Relaxed structures: Ba5Ta4O15

Biaxial strain was applied to Ba5Ta4O15 in the (0001) plane. Positive strain is tensile. The atoms and the rest of the lattice relaxed, so that the only stress is the imposed one.

Ba5Ta4O15 (P-3m1), +1% biaxial strain in the (0001) plane, relaxed in r2SCAN:
{"group": "P-3m1", "cell": {"a": 5.858, "c": 11.762}, "sites": [["Ba", "1a", 0, 0, 0], ["Ba", "2d", "1/3", "2/3", 0.2116], ["Ba", "2d", "1/3", "2/3", 0.5684], ["O", "3e", 0, 0.5, 0], ["O", "6i", 0.1623, 0.3246, 0.3862], ["O", "6i", 0.1698, 0.3395, 0.809], ["Ta", "2c", 0, 0, 0.3142], ["Ta", "2d", "1/3", "2/3", 0.896]]}

Ba5Ta4O15 (P-3m1), +1% biaxial strain in the (0001) plane, relaxed in PBEsol:
{"group": "P-3m1", "cell": {"a": 5.821, "c": 11.674}, "sites": [["Ba", "1a", 0, 0, 0], ["Ba", "2d", "1/3", "2/3", 0.213], ["Ba", "2d", "1/3", "2/3", 0.5679], ["O", "3e", 0, 0.5, 0], ["O", "6i", 0.1638, 0.3276, 0.3874], ["O", "6i", 0.1686, 0.3372, 0.8084], ["Ta", "2c", 0, 0, 0.3147], ["Ta", "2d", "1/3", "2/3", 0.896]]}

Ba5Ta4O15 (P-3m1), +2% biaxial strain in the (0001) plane, relaxed in r2SCAN:
{"group": "P-3m1", "cell": {"a": 5.916, "c": 11.681}, "sites": [["Ba", "1a", 0, 0, 0], ["Ba", "2d", "1/3", "2/3", 0.2119], ["Ba", "2d", "1/3", "2/3", 0.569], ["O", "3e", 0, 0.5, 0], ["O", "6i", 0.1613, 0.3226, 0.3865], ["O", "6i", 0.1706, 0.3413, 0.8087], ["Ta", "2c", 0, 0, 0.3148], ["Ta", "2d", "1/3", "2/3", 0.8959]]}

Ba5Ta4O15 (P-3m1), +2% biaxial strain in the (0001) plane, relaxed in PBEsol:
{"group": "P-3m1", "cell": {"a": 5.878, "c": 11.591}, "sites": [["Ba", "1a", 0, 0, 0], ["Ba", "2d", "1/3", "2/3", 0.2133], ["Ba", "2d", "1/3", "2/3", 0.5683], ["O", "3e", 0, 0.5, 0], ["O", "6i", 0.1628, 0.3256, 0.3875], ["O", "6i", 0.1694, 0.3388, 0.8081], ["Ta", "2c", 0, 0, 0.3151], ["Ta", "2d", "1/3", "2/3", 0.8959]]}

Ba5Ta4O15 (P-3m1), +3% biaxial strain in the (0001) plane, relaxed in r2SCAN:
{"group": "P-3m1", "cell": {"a": 5.974, "c": 11.606}, "sites": [["Ba", "1a", 0, 0, 0], ["Ba", "2d", "1/3", "2/3", 0.212], ["Ba", "2d", "1/3", "2/3", 0.5695], ["O", "3e", 0, 0.5, 0], ["O", "6i", 0.1603, 0.3205, 0.3867], ["O", "6i", 0.1716, 0.3432, 0.8084], ["Ta", "2c", 0, 0, 0.3153], ["Ta", "2d", "1/3", "2/3", 0.8957]]}

Ba5Ta4O15 (P-3m1), +3% biaxial strain in the (0001) plane, relaxed in PBEsol:
{"group": "P-3m1", "cell": {"a": 5.936, "c": 11.513}, "sites": [["Ba", "1a", 0, 0, 0], ["Ba", "2d", "1/3", "2/3", 0.2135], ["Ba", "2d", "1/3", "2/3", 0.5687], ["O", "3e", 0, 0.5, 0], ["O", "6i", 0.1618, 0.3235, 0.3877], ["O", "6i", 0.1703, 0.3406, 0.8079], ["Ta", "2c", 0, 0, 0.3154], ["Ta", "2d", "1/3", "2/3", 0.8958]]}

Ba5Ta4O15 (P-3m1), +3% biaxial strain in the (0001) plane, other dimensions held, relaxed in r2SCAN:
{"group": "P-3m1", "cell": {"a": 5.974, "c": 11.85}, "sites": [["Ba", "1a", 0, 0, 0], ["Ba", "2d", "1/3", "2/3", 0.2104], ["Ba", "2d", "1/3", "2/3", 0.5683], ["O", "3e", 0, 0.5, 0], ["O", "6i", 0.1597, 0.3195, 0.384], ["O", "6i", 0.1716, 0.3433, 0.8103], ["Ta", "2c", 0, 0, 0.3127], ["Ta", "2d", "1/3", "2/3", 0.8965]]}

Ba5Ta4O15 (P-3m1), +3% biaxial strain in the (0001) plane, other dimensions held, relaxed in PBEsol:
{"group": "P-3m1", "cell": {"a": 5.936, "c": 11.764}, "sites": [["Ba", "1a", 0, 0, 0], ["Ba", "2d", "1/3", "2/3", 0.2119], ["Ba", "2d", "1/3", "2/3", 0.5668], ["O", "3e", 0, 0.5, 0], ["O", "6i", 0.1612, 0.3224, 0.3849], ["O", "6i", 0.1703, 0.3407, 0.8099], ["Ta", "2c", 0, 0, 0.3127], ["Ta", "2d", "1/3", "2/3", 0.8967]]}
